Crystal record: Ta2NbAsB2 (Amm2)

Ta2NbAsB2 was derived from Ta2NbAsP2 (Amm2; itself made from TaP by substitution) by replacing P by B.

How was it computed?
r2SCAN: meta-GGA DFT (our DFT code), gave the structure
HSE06: hybrid DFT (our DFT code), relaxed for itself
PBEsol: plane-wave DFT (our DFT code), relaxed for itself
RPA@r2SCAN: random-phase approximation (VASP), at the r2SCAN geometry

Computing times, on virtual CPUs of a shared AMD EPYC server
Method | k-points | One run
r2SCAN (our DFT code) | 10×7×7 | 72 s on 1 CPU
PBEsol (our DFT code) | 10×7×7 | 35 s on 1 CPU
r2SCAN+D3(BJ) (our DFT code) | 10×7×7 | 87 s on 1 CPU
TM (VASP) | 10×7×7 | not given
HSE06 (our DFT code) | 8×6×6 | 79 s on 2 CPUs
HSE12s (our DFT code) | 8×6×6 | 94 s on 2 CPUs
RPA@r2SCAN (VASP) | n/a | not given
One run is the wall time to compute the 6-atom cell from scratch, at fixed geometry with those k-points, plus any analysis of its bands, orbitals and charges, which differs between methods. The RPA's time for a cell covers about twenty starts of its program, on the primitive cell and several k-meshes, which count as one run.

The RPA's numerical error is about 5 meV per atom in a crystal with a clear gap and 15 in one without, or at times three times that, so it doesn't resolve smaller differences. HSE06 tends to make a metal's bands too wide and its moments too large, so a GGA is often nearer to measurement. The density of states is a broadened average over interpolated bands, and can be 20% or more from the value at the Fermi level itself. A review of the runs doubts the highest phonon at Γ and density of states from HSE06 (our DFT code) and HSE12s (our DFT code), as this method may have relaxed the cell to another structure than the given one.

Where are the atoms?
The crystal is orthorhombic (Amm2). Its primitive cell in POSCAR format:
Ta2NbAsB2
1.0
0 0 -3.1739
-2.7552 -4.9495 0
-2.7552 4.9495 0
B As Nb Ta
2 1 1 2
Direct
0.5 0.6687 0.3502
0.5 0.3502 0.6687
0.5 0.9722 0.9722
0 0.3435 0.3435
0 0.6322 0.0331
0 0.0331 0.6322

What does the calculation predict?
Property | Method and value
Formation energy (eV/atom) | r2SCAN gives −0.076, HSE06 gives −0.099, PBEsol gives −0.079, RPA@r2SCAN gives −0.077
Volume per atom (Å³) | r2SCAN gives 14.43, HSE06 gives 14.05, PBEsol gives 14.07
Density of states at E_F (states/eV per atom) | r2SCAN gives 0.71, HSE06 gives 0.38, PBEsol gives 0.74
Highest phonon at Γ (cm⁻¹) | r2SCAN gives 515, HSE06 gives 593, PBEsol gives 539

It has no band gap in r2SCAN, and the states at the Fermi level are mainly Ta d, Nb d and B p. It has none in HSE06 or HSE12s either.

What is known of its stability?
At 0 K, r2SCAN finds no imaginary vibration at the zone centre, though PBEsol finds it unstable against strain.